Relaxed structures: Hf3Ti4N7

The amount of O in Hf3Ti4N7 was varied, by putting it in place of one N atom (site 1 of 7) in cells of 42 and 14 atoms. In each cell the atoms and the lattice relaxed.

Hf3Ti4N7 (R3m), relaxed in PBEsol:
{"group": "R3m", "cell": {"a": 3.077, "c": 52.414}, "sites": [["Hf", "3a", 0, 0, 0.5698], ["Hf", "3a", 0, 0, 0.7169], ["Hf", "3a", 0, 0, 0.9989], ["N", "3a", 0, 0, 0.0753], ["N", "3a", 0, 0, 0.2114], ["N", "3a", 0, 0, 0.3579], ["N", "3a", 0, 0, 0.4992], ["N", "3a", 0, 0, 0.6406], ["N", "3a", 0, 0, 0.7874], ["N", "3a", 0, 0, 0.9282], ["Ti", "3a", 0, 0, 0.1433], ["Ti", "3a", 0, 0, 0.2846], ["Ti", "3a", 0, 0, 0.4315], ["Ti", "3a", 0, 0, 0.8549]]}

Hf3Ti4N7 (R3m), relaxed in HSE06:
{"group": "R3m", "cell": {"a": 3.08, "c": 52.662}, "sites": [["Hf", "3a", 0, 0, 0.0012], ["Hf", "3a", 0, 0, 0.283], ["Hf", "3a", 0, 0, 0.4302], ["N", "3a", 0, 0, 0.0718], ["N", "3a", 0, 0, 0.2126], ["N", "3a", 0, 0, 0.3595], ["N", "3a", 0, 0, 0.5008], ["N", "3a", 0, 0, 0.6421], ["N", "3a", 0, 0, 0.7887], ["N", "3a", 0, 0, 0.9246], ["Ti", "3a", 0, 0, 0.1452], ["Ti", "3a", 0, 0, 0.5685], ["Ti", "3a", 0, 0, 0.7154], ["Ti", "3a", 0, 0, 0.8566]]}

Hf3Ti4N7 (R3m), relaxed in HISS:
{"group": "R3m", "cell": {"a": 3.072, "c": 52.507}, "sites": [["Hf", "3a", 0, 0, 0.0012], ["Hf", "3a", 0, 0, 0.283], ["Hf", "3a", 0, 0, 0.4302], ["N", "3a", 0, 0, 0.0719], ["N", "3a", 0, 0, 0.2126], ["N", "3a", 0, 0, 0.3595], ["N", "3a", 0, 0, 0.5008], ["N", "3a", 0, 0, 0.642], ["N", "3a", 0, 0, 0.7887], ["N", "3a", 0, 0, 0.9245], ["Ti", "3a", 0, 0, 0.1452], ["Ti", "3a", 0, 0, 0.5685], ["Ti", "3a", 0, 0, 0.7154], ["Ti", "3a", 0, 0, 0.8565]]}

O substituting for N (site 1 of 7) in Hf3Ti4N7 (R3m), 4.76% O, relaxed in r2SCAN:
42
Lattice="-4.6432 2.6805 0.0003 4.6434 2.6809 -0.0006 -1.5461 -0.8927 -17.6308" pbc="T T T"
N -1.555 0.889 -16.327
N 1.549 0.906 -16.332
N 0.012 3.569 -16.332
Hf -4.639 2.68 -14.964
Hf -1.546 2.684 -14.964
Hf 1.548 2.681 -14.989
N -3.095 1.782 -13.659
N 0.008 1.792 -13.661
N 3.092 1.79 -13.659
Ti -1.546 0.895 -12.445
Ti 1.548 0.895 -12.432
Ti 0.002 3.573 -12.432
N 0.001 0.001 -11.251
N -1.546 2.681 -11.251
N 1.548 2.681 -11.247
Ti -3.093 1.788 -10.054
Ti 3.097 1.789 -10.054
Ti 0 1.787 -10.048
N -1.547 0.894 -8.866
N 1.548 0.894 -8.855
N 0.001 3.575 -8.855
Ti -0.008 0.001 -7.68
Ti -1.551 2.673 -7.68
Ti 1.558 2.687 -7.677
N -3.083 1.78 -6.444
N -0.013 1.78 -6.443
N 3.096 1.802 -6.444
Hf -3.094 3.573 -5.159
Hf 0 3.576 -5.159
Hf -1.548 0.893 -5.074
N -0.011 0.008 -3.795
N -1.547 2.667 -3.795
N 1.559 2.687 -3.798
Ti -3.215 1.856 -2.624
Ti 0.122 1.857 -2.629
Ti -1.548 4.329 -2.625
N 1.547 0.894 -1.366
N 0 3.573 -1.366
O -1.548 0.894 -1.324
Hf -4.592 2.651 -0.016
Hf -1.547 2.739 -0.016
Hf 1.497 2.651 -0.016

O substituting for N (site 1 of 7) in Hf3Ti4N7 (R3m), 4.76% O, relaxed in PBEsol:
42
Lattice="-4.6121 2.6625 0.0001 4.6123 2.6629 -0.0003 -1.5366 -0.8872 -17.5264" pbc="T T T"
N -1.543 0.884 -16.227
N 1.538 0.897 -16.232
N 0.008 3.546 -16.232
Hf -4.609 2.662 -14.874
Hf -1.536 2.665 -14.874
Hf 1.537 2.663 -14.894
N -3.074 1.77 -13.561
N 0.006 1.779 -13.562
N 3.071 1.778 -13.561
Ti -1.536 0.888 -12.364
Ti 1.538 0.888 -12.355
Ti 0 3.551 -12.355
N 0 0.001 -11.18
N -1.536 2.662 -11.18
N 1.537 2.663 -11.176
Ti -3.074 1.776 -9.992
Ti 0.001 1.775 -9.989
Ti 3.076 1.775 -9.992
N -1.537 0.888 -8.814
N 1.537 0.888 -8.805
N 0 3.55 -8.805
Ti -0.004 0 -7.636
Ti -1.539 2.659 -7.636
Ti 1.543 2.666 -7.633
N -3.064 1.769 -6.421
N -0.011 1.769 -6.42
N 3.075 1.787 -6.421
Hf -1.537 0.887 -5.057
Hf -3.074 3.549 -5.126
Hf 0 3.551 -5.126
N -0.013 0.008 -3.766
N -1.537 2.648 -3.766
N 1.55 2.67 -3.769
Ti -3.187 1.839 -2.608
Ti 0.114 1.841 -2.612
Ti -1.538 4.309 -2.609
N 1.537 0.888 -1.367
N 0 3.549 -1.367
O -1.537 0.888 -1.345
Hf -4.569 2.638 -0.019
Hf 1.494 2.638 -0.018
Hf -1.537 2.713 -0.019

O substituting for N (site 1 of 7) in Hf3Ti4N7 (R3m), 4.76% O, relaxed in HSE06:
42
Lattice="-4.6245 2.6692 0.0007 4.6251 2.6703 -0.0013 -1.5379 -0.8879 -17.5716" pbc="T T T"
N -1.548 0.886 -16.269
N 1.546 0.905 -16.277
N 0.015 3.556 -16.277
Hf -4.615 2.67 -14.902
Hf -1.536 2.677 -14.903
Hf 1.541 2.669 -14.933
N -3.082 1.774 -13.587
N 0.014 1.788 -13.591
N 3.079 1.784 -13.589
Ti -1.529 0.897 -12.412
Ti 1.532 0.901 -12.379
Ti 0.005 3.546 -12.379
N 0.003 0.003 -11.208
N -1.537 2.671 -11.208
N 1.541 2.669 -11.201
Ti -3.069 1.775 -10.03
Ti -0.007 1.776 -9.988
Ti 3.087 1.794 -10.032
N -1.542 0.889 -8.85
N -3.081 3.559 -8.829
N 0.001 3.562 -8.829
Ti -0.024 -0.004 -7.659
Ti -1.557 2.651 -7.659
Ti 1.578 2.691 -7.655
N -3.063 1.769 -6.441
N -0.019 1.769 -6.443
N 3.084 1.802 -6.443
Hf -3.08 3.557 -5.167
Hf 0 3.564 -5.168
Hf -1.543 0.889 -5.04
N -0.004 0.005 -3.776
N -1.539 2.663 -3.776
N 1.547 2.673 -3.78
Ti -3.219 1.86 -2.616
Ti 0.14 1.861 -2.623
Ti -1.539 4.291 -2.617
N 1.54 0.892 -1.369
N 0.001 3.558 -1.369
O -1.541 0.89 -1.333
Hf -4.572 2.638 -0.016
Hf 1.492 2.641 -0.019
Hf -1.542 2.73 -0.017

O substituting for N (site 1 of 7) in Hf3Ti4N7 (R3m), 4.76% O, relaxed in HISS (doubtful: this method may have relaxed the cell to another structure than the given one):
42
Lattice="-4.6164 2.6626 0.0014 4.6187 2.6666 -0.0029 -1.5314 -0.8842 -17.5486" pbc="T T T"
N -1.545 0.884 -16.251
N 1.551 0.91 -16.252
N 0.026 3.553 -16.252
Hf 0.012 0.011 -14.904
Hf -1.522 2.669 -14.904
Hf 1.542 2.666 -14.908
N -3.07 1.774 -13.583
N 0.016 1.785 -13.611
N 3.082 1.785 -13.586
Ti -1.456 0.935 -12.375
Ti 1.468 0.912 -12.36
Ti -0.014 3.479 -12.36
N -0.001 0.015 -11.191
N -1.526 2.655 -11.191
N 1.529 2.659 -11.19
Ti -3.071 1.794 -10.097
Ti -1.518 4.436 -10.099
Ti -0.009 1.771 -9.838
N -1.554 0.879 -8.838
N -3.06 3.547 -8.821
N 0.006 3.57 -8.823
Ti 1.628 2.716 -7.661
Ti -4.637 2.588 -7.642
Ti -1.612 2.684 -7.644
N -3.061 1.758 -6.405
N -0.011 1.77 -6.416
N 3.073 1.8 -6.407
Hf -3.062 3.54 -5.166
Hf -0.001 3.572 -5.167
Hf -1.548 0.882 -5.023
N -4.604 2.669 -3.779
N -1.527 2.671 -3.78
N 1.534 2.661 -3.785
Ti -3.208 1.868 -2.602
Ti 0.151 1.863 -2.618
Ti -1.522 4.281 -2.603
O -1.536 0.889 -1.351
N 1.539 0.891 -1.351
N 0.003 3.551 -1.351
Hf -4.565 2.635 -0.006
Hf 1.496 2.639 -0.026
Hf -1.536 2.722 -0.007

O substituting for N (site 1 of 7) in Hf3Ti4N7 (R3m), 14.3% O, relaxed in r2SCAN:
14
Lattice="1.5427 2.6721 0 -1.5427 2.6721 0 0 -1.7814 17.7505" pbc="T T T"
Hf 0 0 0.051
N 0 1.781 1.358
Hf 0 3.563 2.679
N 0 0 4.014
Ti 0 1.781 5.252
N 0 3.563 6.431
Ti 0 0 7.635
N 0 1.781 8.833
Ti 0 3.563 10.002
N 0 0 11.249
Hf 0 1.781 12.591
N 0 3.563 13.91
Ti 0 0 15.013
O 0 1.781 16.358

O substituting for N (site 1 of 7) in Hf3Ti4N7 (R3m), 14.3% O, relaxed in PBEsol:
14
Lattice="1.5334 2.6559 0 -1.5334 2.6559 0 0 -1.7706 17.6251" pbc="T T T"
Hf 0 0 0.04
N 0 1.771 1.338
Hf 0 3.541 2.665
N 0 0 4
Ti 0 1.771 5.215
N 0 3.541 6.39
Ti 0 0 7.583
N 0 1.771 8.768
Ti 0 3.541 9.932
N 0 0 11.159
Hf 0 1.771 12.498
N 0 3.541 13.823
Ti 0 0 14.918
O 0 1.771 16.236

O substituting for N (site 1 of 7) in Hf3Ti4N7 (R3m), 14.3% O, relaxed in HSE06:
14
Lattice="1.5341 2.6571 0 -1.5341 2.6571 0 0 -1.7714 17.744" pbc="T T T"
Hf 0 0 0.052
N 0 1.771 1.373
Hf 0 3.543 2.688
N 0 0 4.038
Ti 0 1.771 5.258
N 0 3.543 6.439
Ti 0 0 7.64
N 0 1.771 8.827
Ti 0 3.543 9.99
N 0 0 11.225
Hf 0 1.771 12.584
N 0 3.543 13.908
Ti 0 0 14.99
O 0 1.771 16.326

O substituting for N (site 1 of 7) in Hf3Ti4N7 (R3m), 14.3% O, relaxed in HISS:
14
Lattice="1.5291 2.6485 0 -1.5291 2.6485 0 0 -1.7657 17.7111" pbc="T T T"
Hf 0 0 0.055
N 0 1.766 1.381
Hf 0 3.531 2.686
N 0 0 4.034
Ti 0 1.766 5.251
N 0 3.531 6.427
Ti 0 0 7.626
N 0 1.766 8.809
Ti 0 3.531 9.968
N 0 0 11.2
Hf 0 1.766 12.558
N 0 3.531 13.877
Ti 0 0 14.958
O 0 1.766 16.293
